Relaxed structures: MnPd3

One point defect at a time was put into MnPd3: Pd-on-Mn antisite; C interstitial; He interstitial. The perfect cell has 24 atoms. Its lattice was held, and the atoms relaxed.

A neutral Pd-on-Mn antisite in MnPd3 (P63/mmc), 24-atom cell, spin-polarized, relaxed in r2SCAN:
{"group": "R32", "cell": {"a": 9.595, "c": 13.482}, "sites": [["Mn", "6c", 0, 0, 0.1655], ["Mn", "9d", 0, 0.3336, 0], ["Pd", "3b", 0, 0, 0.5], ["Pd", "9d", 0, 0.8332, 0], ["Pd", "9e", 0, 0.4985, 0.5], ["Pd", "18f", 0.0001, 0.5001, 0.8331], ["Pd", "18f", 0.0004, 0.8349, 0.3318]]}

A neutral Pd-on-Mn antisite in MnPd3 (P63/mmc), 24-atom cell, spin-polarized, relaxed in PBEsol:
{"group": "R32", "cell": {"a": 9.482, "c": 13.317}, "sites": [["Mn", "6c", 0, 0, 0.3344], ["Mn", "9e", 0, 0.3337, 0.5], ["Pd", "3a", 0, 0, 0], ["Pd", "9d", 0, 0.4986, 0], ["Pd", "9e", 0, 0.8336, 0.5], ["Pd", "18f", 0, 0.8346, 0.8318], ["Pd", "18f", 0.0008, 0.5001, 0.3332]]}

A neutral C interstitial in MnPd3 (P63/mmc), 24-atom cell, spin-polarized, relaxed in r2SCAN:
{"group": "P-1", "cell": {"a": 7.133, "b": 7.133, "c": 7.133, "alpha": 84.53, "beta": 84.53, "gamma": 84.53}, "sites": [["C", "1c", 0, 0.5, 0], ["Mn", "2i", 0.0882, 0.7606, 0.9152], ["Mn", "2i", 0.2538, 0.5857, 0.4182], ["Mn", "2i", 0.4181, 0.0822, 0.2514], ["Pd", "2i", 0.0819, 0.4139, 0.7409], ["Pd", "2i", 0.0834, 0.2479, 0.4161], ["Pd", "2i", 0.0854, 0.9183, 0.2495], ["Pd", "2i", 0.2508, 0.9165, 0.5827], ["Pd", "2i", 0.2512, 0.0821, 0.9166], ["Pd", "2i", 0.2581, 0.416, 0.0871], ["Pd", "2i", 0.4164, 0.2499, 0.5816], ["Pd", "2i", 0.4164, 0.5849, 0.7474], ["Pd", "2i", 0.417, 0.7526, 0.084]]}

A neutral C interstitial in MnPd3 (P63/mmc), 24-atom cell, spin-polarized, relaxed in PBEsol:
{"group": "P-1", "cell": {"a": 7.048, "b": 7.048, "c": 7.048, "alpha": 84.55, "beta": 84.55, "gamma": 84.55}, "sites": [["C", "1d", 0.5, 0, 0], ["Mn", "2i", 0.0827, 0.2509, 0.4179], ["Mn", "2i", 0.2438, 0.0825, 0.9131], ["Mn", "2i", 0.4146, 0.5815, 0.7461], ["Pd", "2i", 0.0811, 0.7517, 0.9146], ["Pd", "2i", 0.0815, 0.9166, 0.2506], ["Pd", "2i", 0.0841, 0.4164, 0.7495], ["Pd", "2i", 0.2468, 0.9159, 0.5837], ["Pd", "2i", 0.2471, 0.4153, 0.0833], ["Pd", "2i", 0.2492, 0.5811, 0.417], ["Pd", "2i", 0.4138, 0.7392, 0.0818], ["Pd", "2i", 0.4149, 0.0883, 0.2591], ["Pd", "2i", 0.4157, 0.2523, 0.5849]]}

A neutral He interstitial in MnPd3 (P63/mmc), 24-atom cell, spin-polarized, relaxed in r2SCAN:
25
Lattice="5.5399 0 4.4939 -2.7699 4.7977 4.4939 -2.7699 -4.7977 4.4939" pbc="T T T"
Pd -1.411 -0.827 3.424
Pd 1.415 -0.835 3.442
Pd -0.032 1.527 3.487
Pd 0.043 -1.712 5.611
Pd -2.758 3.188 5.621
Mn -2.78 -1.676 5.655
Mn 2.79 -1.681 5.698
Pd -1.41 0.702 5.696
Pd 1.375 0.712 5.708
Pd 4.129 0.758 5.681
Mn -0.022 3.041 5.75
Pd -1.428 -4.012 5.785
Mn -2.78 1.803 7.725
Pd -4.247 -0.998 7.831
Pd -1.283 -1.038 7.83
Pd 1.415 -0.906 7.923
Mn 2.728 1.514 7.923
Pd 1.34 3.898 7.937
Mn 0.035 -3.294 7.953
Pd 2.843 -3.297 7.973
Pd -0.051 1.485 7.96
He -2.72 0.252 8.683
Pd -0.058 -1.681 10.137
Pd 1.41 0.721 10.161
Pd -1.313 0.757 10.297

A neutral He interstitial in MnPd3 (P63/mmc), 24-atom cell, spin-polarized, relaxed in PBEsol:
25
Lattice="5.4746 0 4.4391 -2.7373 4.7411 4.4391 -2.7373 -4.7411 4.4391" pbc="T T T"
Pd -1.399 -0.825 3.391
Pd 1.395 -0.831 3.401
Pd -0.028 1.498 3.438
Mn -2.74 -1.665 5.596
Pd 0.037 -1.696 5.557
Mn 2.748 -1.669 5.628
Pd -1.391 0.699 5.634
Pd 1.362 0.707 5.641
Pd 4.084 0.739 5.612
Pd -2.738 3.135 5.566
Pd -1.397 -3.987 5.697
Mn -0.016 3.026 5.658
Mn -2.75 1.787 7.638
Pd -4.182 -0.984 7.768
Pd -1.28 -1.02 7.767
Pd 1.394 -0.894 7.831
Mn 2.701 1.495 7.834
Pd 1.327 3.851 7.841
Mn 0.03 -3.252 7.855
Pd 2.795 -3.254 7.869
Pd -0.041 1.477 7.863
He -2.69 0.328 8.482
Pd -0.036 -1.674 10.031
Pd 1.392 0.706 10.046
Pd -1.314 0.723 10.151
